Relaxed structures: In2Ge2ScGaTe6

In In2Ge2ScGaTe6, every Te atom was replaced by S or Se. Each began in the structure of In2Ge2ScGaTe6, and the atoms and the lattice relaxed within its symmetry.

In2Ge2ScGaTe6 (C2), relaxed in HSE06:
{"group": "C2", "cell": {"a": 7.451, "b": 13.154, "c": 7.407, "beta": 108.14}, "sites": [["Ga", "2a", 0, 0.3299, 0], ["Ge", "2a", 0, 0.9813, 0], ["Ge", "2b", 0, 0.5065, 0.5], ["In", "2a", 0, 0.6689, 0], ["In", "2b", 0, 0.1542, 0.5], ["Sc", "2b", 0, 0.837, 0.5], ["Te", "4c", 0.237, 0.6731, 0.7346], ["Te", "4c", 0.2415, 0.8455, 0.2551], ["Te", "4c", 0.2439, 0.9924, 0.7444]]}

In2Ge2ScGaS6 (C2), relaxed in PBEsol (doubtful: two programs disagree under PBEsol):
{"group": "C2", "cell": {"a": 6.985, "b": 11.35, "c": 6.536, "beta": 106.91}, "sites": [["Ga", "2a", 0, 0.3273, 0], ["Ge", "2a", 0, 0.9902, 0], ["Ge", "2b", 0, 0.5084, 0.5], ["In", "2a", 0, 0.6653, 0], ["In", "2b", 0, 0.1698, 0.5], ["S", "4c", 0.2054, 0.6666, 0.7314], ["S", "4c", 0.2083, 0.8439, 0.2359], ["S", "4c", 0.2458, 0.9903, 0.7436], ["Sc", "2b", 0, 0.8372, 0.5]]}

In2Ge2ScGaS6 (C2), relaxed in HSE06:
{"group": "C2", "cell": {"a": 7.406, "b": 11.328, "c": 6.545, "beta": 104.79}, "sites": [["Ga", "2a", 0, 0.3285, 0], ["Ge", "2a", 0, 0.9921, 0], ["Ge", "2b", 0, 0.5047, 0.5], ["In", "2a", 0, 0.6776, 0], ["In", "2b", 0, 0.1731, 0.5], ["S", "4c", 0.1774, 0.6587, 0.7267], ["S", "4c", 0.1918, 0.8457, 0.2224], ["S", "4c", 0.2371, 0.9878, 0.7322], ["Sc", "2b", 0, 0.8396, 0.5]]}

In2Ge2ScGaSe6 (C2), relaxed in PBEsol:
{"group": "C2", "cell": {"a": 6.965, "b": 12.129, "c": 6.888, "beta": 108.29}, "sites": [["Ga", "2a", 0, 0.3309, 0], ["Ge", "2a", 0, 0.9861, 0], ["Ge", "2b", 0, 0.5055, 0.5], ["In", "2a", 0, 0.6667, 0], ["In", "2b", 0, 0.16, 0.5], ["Sc", "2b", 0, 0.8361, 0.5], ["Se", "4c", 0.2346, 0.6724, 0.7355], ["Se", "4c", 0.2363, 0.8447, 0.2542], ["Se", "4c", 0.242, 0.9903, 0.7424]]}

In2Ge2ScGaSe6 (C2), relaxed in HSE06:
{"group": "C2", "cell": {"a": 7.487, "b": 12.134, "c": 6.853, "beta": 106.2}, "sites": [["Ga", "2a", 0, 0.333, 0], ["Ge", "2a", 0, 0.9849, 0], ["Ge", "2b", 0, 0.5131, 0.5], ["In", "2a", 0, 0.6802, 0], ["In", "2b", 0, 0.1631, 0.5], ["Sc", "2b", 0, 0.8388, 0.5], ["Se", "4c", 0.1957, 0.6639, 0.7354], ["Se", "4c", 0.2079, 0.8422, 0.2351], ["Se", "4c", 0.2411, 0.9873, 0.7368]]}
